Relaxed structures: LiCaAlF6

Biaxial strain was applied to LiCaAlF6 in the (0001) plane. Positive strain is tensile. The atoms and the rest of the lattice relaxed, so that the only stress is the imposed one.

LiCaAlF6 (P-31c), -1% biaxial strain in the (0001) plane, relaxed in PBE (VASP):
{"group": "P-31c", "cell": {"a": 5.022, "c": 9.85}, "sites": [["Al", "2d", "1/3", "2/3", 0.75], ["Ca", "2b", 0, 0, 0], ["F", "12i", 0.0283, 0.3745, 0.6437], ["Li", "2c", "1/3", "2/3", 0.25]]}

LiCaAlF6 (P-31c), +1% biaxial strain in the (0001) plane, relaxed in PBE (VASP):
{"group": "P-31c", "cell": {"a": 5.123, "c": 9.669}, "sites": [["Al", "2d", "1/3", "2/3", 0.75], ["Ca", "2b", 0, 0, 0], ["F", "12i", 0.0322, 0.3767, 0.6429], ["Li", "2c", "1/3", "2/3", 0.25]]}

LiCaAlF6 (P-31c), +2% biaxial strain in the (0001) plane, relaxed in PBE (VASP):
{"group": "P-31c", "cell": {"a": 5.174, "c": 9.579}, "sites": [["Al", "2d", "1/3", "2/3", 0.75], ["Ca", "2b", 0, 0, 0], ["F", "12i", 0.0343, 0.3778, 0.6424], ["Li", "2c", "1/3", "2/3", 0.25]]}

LiCaAlF6 (P-31c), +2% biaxial strain in the (0001) plane, other dimensions held, relaxed in PBE (VASP):
{"group": "P-31c", "cell": {"a": 5.174, "c": 9.759}, "sites": [["Al", "2d", "1/3", "2/3", 0.75], ["Ca", "2b", 0, 0, 0], ["F", "12i", 0.035, 0.3772, 0.6436], ["Li", "2c", "1/3", "2/3", 0.25]]}
